Relaxed structures: CoFe

The outermost plane of Fe on both faces of a (110) film of CoFe was replaced by Al, Ti or Pt. The film has 12 atoms in its cell. They relaxed, at the in-plane lattice that an earlier step gave it.

A (110) film of CoFe, about 12 Å thick, spin-polarized, relaxed in LDA (VASP):
12
Lattice="2.7627 0 0 0 3.9071 0 0 0 22.7677" pbc="T T F"
Fe 0 1.954 6.467
Co 1.381 0 6.605
Fe 0 0 8.446
Co 1.381 1.954 8.441
Co 1.381 0 10.411
Fe 0 1.954 10.406
Fe 0 0 12.362
Co 1.381 1.954 12.356
Co 1.381 0 14.326
Fe 0 1.954 14.322
Co 1.381 1.954 16.163
Fe 0 0 16.301

A (110) film of CoFe, about 12 Å thick, with Al for the outermost Fe, spin-polarized, relaxed in LDA (VASP):
12
Lattice="2.7627 0 0 0 3.9071 0 0 0 22.835" pbc="T T F"
Al 0 1.954 6.382
Co 1.381 0 6.665
Fe 0 0 8.476
Co 1.381 1.954 8.519
Co 1.381 0 10.438
Fe 0 1.954 10.439
Fe 0 0 12.396
Co 1.381 1.954 12.397
Co 1.381 0 14.316
Fe 0 1.954 14.359
Co 1.381 1.954 16.17
Al 0 0 16.453

A (110) film of CoFe, about 12 Å thick, with Ti for the outermost Fe, spin-polarized, relaxed in LDA (VASP):
12
Lattice="2.7627 0 0 0 3.9071 0 0 0 22.835" pbc="T T F"
Ti 0 1.954 6.296
Co 1.381 0 6.665
Co 1.381 1.954 8.447
Fe 0 0 8.518
Fe 0 1.954 10.424
Co 1.381 0 10.458
Fe 0 0 12.411
Co 1.381 1.954 12.377
Fe 0 1.954 14.317
Co 1.381 0 14.388
Co 1.381 1.954 16.169
Ti 0 0 16.539

A (110) film of CoFe, about 12 Å thick, with Pt for the outermost Fe, spin-polarized, relaxed in LDA (VASP):
12
Lattice="2.7627 0 0 0 3.9071 0 0 0 22.835" pbc="T T F"
Pt 0 1.954 6.263
Co 1.381 0 6.659
Fe 0 0 8.511
Co 1.381 1.954 8.486
Fe 0 1.954 10.424
Co 1.381 0 10.454
Fe 0 0 12.411
Co 1.381 1.954 12.381
Co 1.381 0 14.349
Fe 0 1.954 14.324
Co 1.381 1.954 16.176
Pt 0 0 16.572
